Relaxed structures: BaAsF

In BaAsF, every Ba atom was replaced by Ca or Sr. Each began in the structure of BaAsF, and the atoms and the lattice relaxed within its symmetry.

BaAsF (Cmcm), relaxed in r2SCAN (our DFT code):
{"group": "Cmcm", "cell": {"a": 4.486, "b": 14.78, "c": 4.365}, "sites": [["As", "4c", 0, 0.4598, 0.25], ["Ba", "4c", 0, 0.1507, 0.25], ["F", "4c", 0, 0.2531, 0.75]]}

BaAsF (Cmcm), relaxed in PBEsol (our DFT code):
{"group": "Cmcm", "cell": {"a": 4.414, "b": 14.596, "c": 4.33}, "sites": [["As", "4c", 0, 0.4589, 0.25], ["Ba", "4c", 0, 0.1502, 0.25], ["F", "4c", 0, 0.2528, 0.75]]}

BaAsF (Cmcm), relaxed in vdW-DF3-opt2 (Quantum ESPRESSO):
{"group": "Cmcm", "cell": {"a": 4.477, "b": 14.657, "c": 4.389}, "sites": [["As", "4c", 0, 0.4582, 0.25], ["Ba", "4c", 0, 0.15, 0.25], ["F", "4c", 0, 0.253, 0.75]]}

CaAsF (Cmcm), relaxed in PBEsol (our DFT code):
{"group": "Cmcm", "cell": {"a": 3.883, "b": 13.193, "c": 4.174}, "sites": [["As", "4c", 0, 0.4531, 0.75], ["Ca", "4c", 0, 0.155, 0.75], ["F", "4c", 0, 0.2548, 0.25]]}

CaAsF (Cmcm), relaxed in vdW-DF3-opt2 (Quantum ESPRESSO):
{"group": "Cmcm", "cell": {"a": 3.913, "b": 13.227, "c": 4.207}, "sites": [["As", "4c", 0, 0.4522, 0.75], ["Ca", "4c", 0, 0.1552, 0.75], ["F", "4c", 0, 0.2546, 0.25]]}

SrAsF (Cmcm), relaxed in PBEsol (our DFT code):
{"group": "Cmcm", "cell": {"a": 4.149, "b": 13.77, "c": 4.252}, "sites": [["As", "4c", 0, 0.4557, 0.75], ["F", "4c", 0, 0.2527, 0.25], ["Sr", "4c", 0, 0.1532, 0.75]]}

SrAsF (Cmcm), relaxed in vdW-DF3-opt2 (Quantum ESPRESSO):
{"group": "Cmcm", "cell": {"a": 4.188, "b": 13.791, "c": 4.292}, "sites": [["As", "4c", 0, 0.4548, 0.75], ["F", "4c", 0, 0.2527, 0.25], ["Sr", "4c", 0, 0.1532, 0.75]]}

SrAsF (Cmcm), held on the lattice of BaAsF, relaxed in r2SCAN (our DFT code):
{"group": "Cmcm", "cell": {"a": 4.486, "b": 14.782, "c": 4.365}, "sites": [["As", "4c", 0, 0.4586, 0.25], ["F", "4c", 0, 0.2535, 0.75], ["Sr", "4c", 0, 0.1577, 0.25]]}

SrAsF (Cmcm), held on the lattice of BaAsF, relaxed in PBEsol (our DFT code):
{"group": "Cmcm", "cell": {"a": 4.413, "b": 14.593, "c": 4.332}, "sites": [["As", "4c", 0, 0.4577, 0.25], ["F", "4c", 0, 0.2541, 0.75], ["Sr", "4c", 0, 0.1572, 0.25]]}

SrAsF (Cmcm), held on the lattice of BaAsF, relaxed in vdW-DF3-opt2 (Quantum ESPRESSO):
{"group": "Cmcm", "cell": {"a": 4.477, "b": 14.653, "c": 4.389}, "sites": [["As", "4c", 0, 0.4569, 0.25], ["F", "4c", 0, 0.2542, 0.75], ["Sr", "4c", 0, 0.1576, 0.25]]}
